Relaxed structures: Ge3Si

Shear strain was applied to Ge3Si between [1-100] and [0001]. The strain is the decrease of the right angle between them, in hundredths of a radian. Only the atoms relaxed in the strained cells.

Ge3Si (P3m1), relaxed in PBEsol (GPAW):
{"group": "P3m1", "cell": {"a": 3.96, "c": 6.527}, "sites": [["Ge", "1a", 0, 0, 0.0673], ["Ge", "1c", "2/3", "1/3", 0.5584], ["Ge", "1c", "2/3", "1/3", 0.9367], ["Si", "1a", 0, 0, 0.4377]]}

Ge3Si (P3m1), +1.8% shear strain between [1-100] and [0001], relaxed in PBEsol (GPAW):
{"group": "Cm", "cell": {"a": 6.859, "b": 3.96, "c": 6.527, "beta": 91.03}, "sites": [["Ge", "2a", 0.0001, 0, 0.0673], ["Ge", "2a", 0.3322, 0, 0.9367], ["Ge", "2a", 0.3345, 0, 0.5584], ["Si", "2a", 0.4998, 0.5, 0.4377]]}

Ge3Si (P3m1), +3.6% shear strain between [1-100] and [0001], relaxed in PBEsol (GPAW):
{"group": "Cm", "cell": {"a": 6.859, "b": 3.96, "c": 6.528, "beta": 92.06}, "sites": [["Ge", "2a", 0.0007, 0, 0.0673], ["Ge", "2a", 0.3314, 0, 0.9366], ["Ge", "2a", 0.3353, 0, 0.5584], ["Si", "2a", 0.4993, 0.5, 0.4377]]}

Ge3Si (P3m1), +5.4% shear strain between [1-100] and [0001], relaxed in PBEsol (GPAW):
{"group": "Cm", "cell": {"a": 6.861, "b": 3.96, "c": 6.529, "beta": 93.09}, "sites": [["Ge", "2a", 0.0012, 0, 0.0674], ["Ge", "2a", 0.3305, 0, 0.9365], ["Ge", "2a", 0.3361, 0, 0.5584], ["Si", "2a", 0.4988, 0.5, 0.4376]]}
